Relaxed structures: TaSi2

The outermost plane of Ta on both faces of a (0001) film of TaSi2 was replaced by Ti, Nb or Mo. The film has 15 atoms in its cell. They relaxed, at the in-plane lattice that an earlier step gave it.

A (0001) film of TaSi2, about 11 Å thick, relaxed in PBE:
15
Lattice="4.8068 0 0 -2.4034 4.1628 0 0 0 21.7925" pbc="T T F"
Si 3.559 0.721 6.399
Si -1.155 3.442 6.399
Ta 1.202 2.081 6.57
Si 1.132 0.655 8.671
Ta -1.202 2.081 8.705
Si 1.272 3.508 8.671
Ta 2.403 0 10.896
Si 0 1.336 10.896
Si 2.403 2.827 10.896
Si 3.675 0.655 13.121
Ta 1.202 2.081 13.087
Si -1.272 3.508 13.121
Ta -1.202 2.081 15.222
Si 1.248 0.721 15.394
Si 1.155 3.442 15.394

A (0001) film of TaSi2, about 11 Å thick, with Ti for the outermost Ta, relaxed in PBE:
15
Lattice="4.8068 0 0 -2.4034 4.1628 0 0 0 21.9948" pbc="T T F"
Si 3.55 0.704 6.578
Ti 1.202 2.081 6.609
Si -1.147 3.459 6.578
Si 1.145 0.686 8.754
Ta -1.202 2.081 8.828
Si 1.258 3.477 8.754
Ta 2.403 0 10.997
Si 0 1.315 10.997
Si 2.403 2.848 10.997
Si 3.662 0.686 13.24
Ta 1.202 2.081 13.167
Si -1.258 3.477 13.24
Si 1.257 0.704 15.417
Ti -1.202 2.081 15.386
Si 1.147 3.459 15.417

A (0001) film of TaSi2, about 11 Å thick, with Nb for the outermost Ta, relaxed in PBE:
15
Lattice="4.8068 0 0 -2.4034 4.1628 0 0 0 21.9948" pbc="T T F"
Si 3.568 0.708 6.542
Si -1.164 3.454 6.542
Nb 1.202 2.081 6.643
Si 1.134 0.665 8.761
Ta -1.202 2.081 8.823
Si 1.269 3.498 8.761
Ta 2.403 0 10.997
Si 0 1.326 10.997
Si 2.403 2.837 10.997
Si 3.673 0.665 13.233
Ta 1.202 2.081 13.172
Si -1.269 3.498 13.233
Nb -1.202 2.081 15.352
Si 1.239 0.708 15.453
Si 1.164 3.454 15.453

A (0001) film of TaSi2, about 11 Å thick, with Mo for the outermost Ta, relaxed in PBE:
15
Lattice="4.8068 0 0 -2.4034 4.1628 0 0 0 21.9948" pbc="T T F"
Si 3.547 0.679 6.55
Si -1.144 3.484 6.55
Mo 1.202 2.081 6.789
Si 1.125 0.649 8.77
Ta -1.202 2.081 8.818
Si 1.279 3.514 8.77
Ta 2.403 0 10.997
Si 0 1.325 10.997
Si 2.403 2.837 10.997
Si 3.682 0.649 13.224
Ta 1.202 2.081 13.177
Si -1.279 3.514 13.224
Mo -1.202 2.081 15.206
Si 1.26 0.679 15.445
Si 1.144 3.484 15.445
